ScTaS6 (Pm)

The starting structure is that of ZrSe3 (P2_1/m), with Se replaced by S and Zr replaced by equal parts of Sc and Ta in one ordered arrangement.

The geometry is from r2SCAN+D3(BJ) (VASP, 450 eV cutoff) under symmetry constraints. Values from the machine-learned potential SevenNet-l3i5+D3(BJ) and LDA (Quantum ESPRESSO) follow a separate relaxation.

Computing times, on virtual CPUs of a shared Intel Xeon server
Method | k-points | One run
r2SCAN+D3(BJ) (VASP) | 5×8×3 | not given
r2SCAN+D3(BJ) (GPAW) | 5×8×3 | 5.4 min on 6 CPUs
LDA (Quantum ESPRESSO) | 5×8×3 | not given
r2SCAN (GPAW) | 5×8×3 | 5.8 min on 6 CPUs
SevenNet-l3i5+D3(BJ) | n/a | under 1 s on 1 CPU
One run is the wall time to compute the 8-atom cell from scratch, at fixed geometry with those k-points, plus any analysis of its bands, orbitals and charges, which differs between methods.

The formation energy's elemental references include the S8 molecule.

Property | r2SCAN+D3(BJ) | SevenNet-l3i5+D3(BJ) | LDA
Formation energy (eV/atom) | −1.213 | −1.134 | −1.178
Volume per atom (Å³) | 19.43 | 18.84 | 18.20
Bulk modulus (GPa) | n/a | 46 | n/a
Shear modulus (GPa) | n/a | 24 | n/a
Highest TO phonon at Γ (cm⁻¹) | n/a | 538 | n/a

It has no band gap in r2SCAN+D3(BJ).

At 0 K, local-orbital LDA in the program SIESTA finds no imaginary vibration at the zone centre.

data_ScTaS6
_symmetry_space_group_name_H-M 'Pm'
_symmetry_Int_Tables_number 6
_cell_length_a 5.059
_cell_length_b 3.45
_cell_length_c 8.976
_cell_angle_alpha 90
_cell_angle_beta 97.15
_cell_angle_gamma 90
loop_
_atom_site_label
_atom_site_fract_x
_atom_site_fract_y
_atom_site_fract_z
S1 0.1279 0.5 0.8418
S2 0.875 0 0.1696
S3 0.5306 0.5 0.8353
S4 0.4743 0 0.1728
S5 0.2347 0.5 0.4368
S6 0.7593 0 0.5451
Sc1 0.2826 0 0.653
Ta1 0.7156 0.5 0.3457

Sc has 8 S at 2.58 to 2.71 Å; Ta has 8 S at 2.48 to 2.66 Å.